Relaxed structures: LuAuGe

Films of LuAuGe with (11-20) faces were cut to different thicknesses. Each has the bulk's composition, and bare surfaces. The in-plane lattice was held at the bulk's, and all atoms relaxed.

The (11-20) surface of LuAuGe (P63mc), 4.4 Å film, relaxed in PBE (VASP):
12
Lattice="7.1699 0 0 0 7.6972 0 0 0 15.2239" pbc="T T F"
Ge 5.419 1.511 6.315
Ge 1.835 6.186 6.315
Au 1.833 1.378 6.379
Au 5.418 6.319 6.379
Lu 0.041 3.848 7.036
Lu 3.626 3.849 7.036
Lu 0.041 0 8.188
Lu 3.626 0 8.188
Au 5.418 2.47 8.845
Au 1.833 5.227 8.845
Ge 1.835 2.338 8.909
Ge 5.419 5.36 8.909

The (11-20) surface of LuAuGe (P63mc), 6.7 Å film, relaxed in PBE (VASP):
18
Lattice="7.1699 0 0 0 7.6972 0 0 0 17.4478" pbc="T T F"
Ge 5.042 1.455 6.18
Ge 1.457 6.242 6.18
Au 2.369 1.026 6.534
Au 5.954 6.671 6.534
Lu 7.079 3.74 6.727
Lu 3.494 3.957 6.727
Lu 0.193 0.142 8.724
Au 5.314 2.375 8.724
Ge 1.736 2.592 8.724
Ge 5.321 5.106 8.724
Au 1.729 5.323 8.724
Lu 3.778 7.555 8.724
Lu 7.079 3.74 10.721
Lu 3.494 3.957 10.721
Au 2.369 1.026 10.914
Au 5.954 6.671 10.914
Ge 5.042 1.455 11.268
Ge 1.457 6.242 11.268

The (11-20) surface of LuAuGe (P63mc), 8.9 Å film, relaxed in PBE (VASP):
24
Lattice="7.1699 0 0 0 7.6972 0 0 0 19.6717" pbc="T T F"
Ge 5.099 1.488 6.287
Ge 1.514 6.209 6.287
Au 2.34 1.002 6.503
Au 5.925 6.695 6.503
Lu 3.451 3.836 6.691
Lu 7.036 3.861 6.691
Ge 1.517 2.575 8.602
Ge 5.102 5.122 8.602
Lu 3.721 0.023 8.693
Lu 0.136 7.674 8.693
Au 5.63 2.465 8.814
Au 2.045 5.233 8.814
Au 2.045 1.384 10.858
Au 5.63 6.313 10.858
Lu 0.136 3.826 10.978
Lu 3.721 3.872 10.978
Ge 5.102 1.274 11.07
Ge 1.517 6.424 11.07
Lu 7.036 0.012 12.98
Lu 3.451 7.685 12.98
Au 5.925 2.846 13.169
Au 2.34 4.851 13.169
Ge 1.514 2.36 13.385
Ge 5.099 5.337 13.385
